Orthorhombic SrPd6Bi from first principles

SrPd6Bi was derived from CaPd6Bi (P4/mmm) by rearranging the Ca and Bi atoms into a pattern of space group Cmmm, then replacing Ca by Sr.

Structure relaxed by PBEsol in a DFT program. Also run on that structure: r2SCAN. Relaxed separately: the machine-learned potential SevenNet-l3i5.

Computing times, on virtual CPUs of a shared AMD EPYC server
Method | k-points | One run
PBEsol | 6×4×6 | 3.7 min on 4 CPUs
r2SCAN | 6×4×6 | 4.3 min on 2 CPUs
SevenNet-l3i5 | n/a | under 1 s on 1 CPU
One run is the wall time to compute the 24-atom cell from scratch, at fixed geometry with those k-points, plus any analysis of its bands, orbitals and charges, which differs between methods.

The density of states is a broadened average over interpolated bands, and can be 20% or more from the value at the Fermi level itself.

Orthorhombic, Cmmm (No. 65), with a = 5.802 Å, b = 17.492 Å, c = 8.152 Å
Sr 4i (0, 0.3293, 0), 2d (0, 0, 1/2)
Bi 2a (0, 0, 0), 4j (0, 0.3395, 1/2)
Pd 4i (0, 0.1630, 0), 2b (0, 1/2, 0), 4j (0, 0.1655, 1/2), 2c (0, 1/2, 1/2), 8m (1/4, 1/4, 0.268), 16r (0.251, 0.0829, 0.248)

Property | Method and value
Formation energy (eV/atom) | PBEsol gives −0.308, SevenNet-l3i5 gives −0.329
Volume per atom (Å³) | PBEsol gives 17.23, SevenNet-l3i5 gives 18.32
Density of states within 0.4 eV of E_F (states/eV per atom) | PBEsol gives 0.49, r2SCAN gives 0.40

It has no band gap in PBEsol, and the states at the Fermi level are mainly Pd d.

At 0 K, SevenNet-l3i5 finds no imaginary vibration in a supercell of 48 atoms.